Relaxed structures: K2PbSnCl6

In K2PbSnCl6, every Pb atom was replaced by Sr or Hg. Each began in the structure of K2PbSnCl6, and the atoms and the lattice relaxed within its symmetry.

K2PbSnCl6 (P4/mmm), unstable to distortion according to a learned potential, relaxed in PBE (GPAW):
{"group": "P4/mmm", "cell": {"a": 5.63, "c": 11.25}, "sites": [["Cl", "2e", 0, 0.5, 0.5], ["Cl", "2f", 0, 0.5, 0], ["Cl", "2g", 0, 0, 0.2461], ["K", "2h", 0.5, 0.5, 0.2426], ["Pb", "1b", 0, 0, 0.5], ["Sn", "1a", 0, 0, 0]]}

K2HgSnCl6 (P4/mmm), held on the lattice of K2PbSnCl6, relaxed in PBE (GPAW):
{"group": "P4/mmm", "cell": {"a": 5.624, "c": 11.27}, "sites": [["Cl", "2e", 0, 0.5, 0.5], ["Cl", "2f", 0, 0.5, 0], ["Cl", "2g", 0, 0, 0.2624], ["Hg", "1b", 0, 0, 0.5], ["K", "2h", 0.5, 0.5, 0.2944], ["Sn", "1a", 0, 0, 0]]}
